Relaxed structures: Ca3Sn

Films of Ca3Sn with (0001) faces were cut to different thicknesses. Each has the bulk's composition, and bare surfaces. The in-plane lattice was held at the bulk's, and all atoms relaxed.

Ca3Sn (P63/mmc), relaxed in r2SCAN+D3(BJ):
{"group": "P6_3/mmc", "cell": {"a": 7.101, "c": 5.569}, "sites": [["Ca", "6h", 0.1723, 0.3446, 0.75], ["Sn", "2c", "1/3", "2/3", 0.25]]}

The (0001) surface of Ca3Sn (P63/mmc), 5.6 Å film, relaxed in r2SCAN:
8
Lattice="7.1644 0 0 -3.5822 6.2046 0 0 0 15.7752" pbc="T T F"
Ca 0 2.117 6.437
Ca -1.749 5.146 6.437
Ca 1.749 5.146 6.437
Sn 3.582 2.068 6.756
Sn 0 4.136 9.019
Ca 1.833 1.059 9.338
Ca 5.331 1.059 9.338
Ca 3.582 4.088 9.338

The (0001) surface of Ca3Sn (P63/mmc), 5.6 Å film, relaxed in PBEsol:
8
Lattice="7.0794 0 0 -3.5397 6.1309 0 0 0 15.7752" pbc="T T F"
Ca 0 2.082 6.455
Ca -1.737 5.09 6.455
Ca 1.737 5.09 6.455
Sn 3.54 2.044 6.771
Sn 0 4.087 9.004
Ca 1.803 1.041 9.32
Ca 5.277 1.041 9.32
Ca 3.54 4.049 9.32

The (0001) surface of Ca3Sn (P63/mmc), 5.6 Å film, relaxed in r2SCAN+D3(BJ):
8
Lattice="7.1007 0 0 -3.5504 6.1494 0 0 0 15.7752" pbc="T T F"
Ca 0 2.096 6.435
Ca -1.735 5.101 6.435
Ca 1.735 5.101 6.435
Sn 3.55 2.05 6.743
Sn 0 4.1 9.032
Ca 1.815 1.048 9.34
Ca 5.285 1.048 9.34
Ca 3.55 4.053 9.34

The (0001) surface of Ca3Sn (P63/mmc), 8.3 Å film, relaxed in r2SCAN:
12
Lattice="7.1644 0 0 -3.5822 6.2046 0 0 0 18.5504" pbc="T T F"
Ca 0 2.133 6.43
Ca -1.735 5.138 6.43
Ca 1.735 5.138 6.43
Sn 3.582 2.068 6.608
Ca 1.861 1.074 9.275
Ca 5.304 1.074 9.275
Sn 0 4.136 9.275
Ca 3.582 4.056 9.275
Sn 3.582 2.068 11.942
Ca 0 2.133 12.12
Ca -1.735 5.138 12.12
Ca 1.735 5.138 12.12

The (0001) surface of Ca3Sn (P63/mmc), 8.3 Å film, relaxed in PBEsol:
12
Lattice="7.0794 0 0 -3.5397 6.1309 0 0 0 18.5504" pbc="T T F"
Ca 0 2.102 6.459
Ca -1.72 5.08 6.459
Ca 1.72 5.08 6.459
Sn 3.54 2.044 6.626
Ca 1.835 1.059 9.275
Ca 5.244 1.059 9.275
Ca 3.54 4.012 9.275
Sn 0 4.087 9.275
Sn 3.54 2.044 11.924
Ca 0 2.102 12.091
Ca -1.72 5.08 12.091
Ca 1.72 5.08 12.091

The (0001) surface of Ca3Sn (P63/mmc), 8.3 Å film, relaxed in r2SCAN+D3(BJ):
12
Lattice="7.1007 0 0 -3.5504 6.1494 0 0 0 18.5504" pbc="T T F"
Ca 0 2.112 6.433
Ca -1.721 5.093 6.433
Ca 1.721 5.093 6.433
Sn 3.55 2.05 6.608
Ca 1.84 1.062 9.275
Ca 5.261 1.062 9.275
Ca 3.55 4.025 9.275
Sn 0 4.1 9.275
Sn 3.55 2.05 11.942
Ca 0 2.112 12.117
Ca -1.721 5.093 12.117
Ca 1.721 5.093 12.117

The (0001) surface of Ca3Sn (P63/mmc), 11.1 Å film, relaxed in r2SCAN:
16
Lattice="7.1644 0 0 -3.5822 6.2046 0 0 0 21.3257" pbc="T T F"
Ca 0 2.145 6.384
Ca -1.725 5.132 6.384
Ca 1.725 5.132 6.384
Sn 3.582 2.068 6.649
Ca 1.858 1.073 9.254
Ca 5.307 1.073 9.254
Sn 0 4.136 9.258
Ca 3.582 4.059 9.254
Ca 0 2.145 12.071
Sn 3.582 2.068 12.068
Ca -1.724 5.132 12.071
Ca 1.724 5.132 12.071
Sn 0 4.136 14.677
Ca 1.857 1.072 14.942
Ca 5.307 1.072 14.942
Ca 3.582 4.06 14.942

The (0001) surface of Ca3Sn (P63/mmc), 11.1 Å film, relaxed in PBEsol:
16
Lattice="7.0794 0 0 -3.5397 6.1309 0 0 0 21.3257" pbc="T T F"
Ca 0 2.109 6.437
Ca -1.713 5.076 6.437
Ca 1.713 5.076 6.437
Sn 3.54 2.044 6.673
Ca 1.836 1.06 9.272
Ca 5.243 1.06 9.272
Ca 3.54 4.011 9.272
Sn 0 4.087 9.261
Sn 3.54 2.044 12.065
Ca 0 2.12 12.054
Ca -1.704 5.071 12.054
Ca 1.704 5.071 12.054
Sn 0 4.087 14.653
Ca 1.826 1.054 14.888
Ca 5.253 1.054 14.888
Ca 3.54 4.022 14.888

The (0001) surface of Ca3Sn (P63/mmc), 11.1 Å film, relaxed in r2SCAN+D3(BJ):
16
Lattice="7.1007 0 0 -3.5504 6.1494 0 0 0 21.3257" pbc="T T F"
Ca 0 2.122 6.398
Ca -1.713 5.088 6.398
Ca 1.713 5.088 6.398
Sn 3.55 2.05 6.649
Ca 1.839 1.062 9.261
Ca 5.262 1.062 9.261
Ca 3.55 4.026 9.261
Sn 0 4.1 9.266
Sn 3.55 2.05 12.06
Ca 0 2.123 12.064
Ca -1.712 5.088 12.064
Ca 1.712 5.088 12.064
Sn 0 4.1 14.677
Ca 1.838 1.061 14.928
Ca 5.263 1.061 14.928
Ca 3.55 4.027 14.928
